Relaxed structures: In3Ga2AlAs6

A uniaxial stress strained In3Ga2AlAs6 along [100]. Positive strain is tensile. The atoms and the rest of the lattice relaxed, so that the only stress is the imposed one.

In3Ga2AlAs6 (P-4m2), +1.2% uniaxial strain along [100], relaxed in PBEsol (VASP):
{"group": "Pmm2", "cell": {"a": 4.152, "b": 4.204, "c": 17.542}, "sites": [["Al", "1d", 0.5, 0.5, 0.0003], ["As", "1b", 0, 0.5, 0.2561], ["As", "1b", 0, 0.5, 0.5896], ["As", "1b", 0, 0.5, 0.9234], ["As", "1c", 0.5, 0, 0.0759], ["As", "1c", 0.5, 0, 0.4097], ["As", "1c", 0.5, 0, 0.7433], ["Ga", "1d", 0.5, 0.5, 0.3335], ["Ga", "1d", 0.5, 0.5, 0.667], ["In", "1a", 0, 0, 0.1669], ["In", "1a", 0, 0, 0.5004], ["In", "1a", 0, 0, 0.8339]]}

In3Ga2AlAs6 (P-4m2), +2.4% uniaxial strain along [100], relaxed in PBEsol (VASP):
{"group": "Pmm2", "cell": {"a": 4.15, "b": 4.253, "c": 17.446}, "sites": [["Al", "1d", 0.5, 0.5, 0.0006], ["As", "1b", 0, 0.5, 0.2557], ["As", "1b", 0, 0.5, 0.5893], ["As", "1b", 0, 0.5, 0.9231], ["As", "1c", 0.5, 0, 0.0755], ["As", "1c", 0.5, 0, 0.4093], ["As", "1c", 0.5, 0, 0.743], ["Ga", "1d", 0.5, 0.5, 0.3337], ["Ga", "1d", 0.5, 0.5, 0.6673], ["In", "1a", 0, 0, 0.1672], ["In", "1a", 0, 0, 0.5008], ["In", "1a", 0, 0, 0.8344]]}

In3Ga2AlAs6 (P-4m2), +3.6% uniaxial strain along [100], relaxed in PBEsol (VASP):
{"group": "Pmm2", "cell": {"a": 4.15, "b": 4.303, "c": 17.335}, "sites": [["Al", "1d", 0.5, 0.5, 0.0009], ["As", "1b", 0, 0.5, 0.2554], ["As", "1b", 0, 0.5, 0.5891], ["As", "1b", 0, 0.5, 0.9229], ["As", "1c", 0.5, 0, 0.075], ["As", "1c", 0.5, 0, 0.409], ["As", "1c", 0.5, 0, 0.7427], ["Ga", "1d", 0.5, 0.5, 0.334], ["Ga", "1d", 0.5, 0.5, 0.6677], ["In", "1a", 0, 0, 0.1675], ["In", "1a", 0, 0, 0.5012], ["In", "1a", 0, 0, 0.8348]]}

In3Ga2AlAs6 (P-4m2), +3.6% uniaxial strain along [100], other dimensions held, relaxed in PBEsol (VASP):
{"group": "Pmm2", "cell": {"a": 4.154, "b": 4.303, "c": 17.651}, "sites": [["Al", "1d", 0.5, 0.5, 0.0008], ["As", "1b", 0, 0.5, 0.2554], ["As", "1b", 0, 0.5, 0.589], ["As", "1b", 0, 0.5, 0.9228], ["As", "1c", 0.5, 0, 0.0754], ["As", "1c", 0.5, 0, 0.4092], ["As", "1c", 0.5, 0, 0.7429], ["Ga", "1d", 0.5, 0.5, 0.3338], ["Ga", "1d", 0.5, 0.5, 0.6675], ["In", "1a", 0, 0, 0.1674], ["In", "1a", 0, 0, 0.5011], ["In", "1a", 0, 0, 0.8347]]}
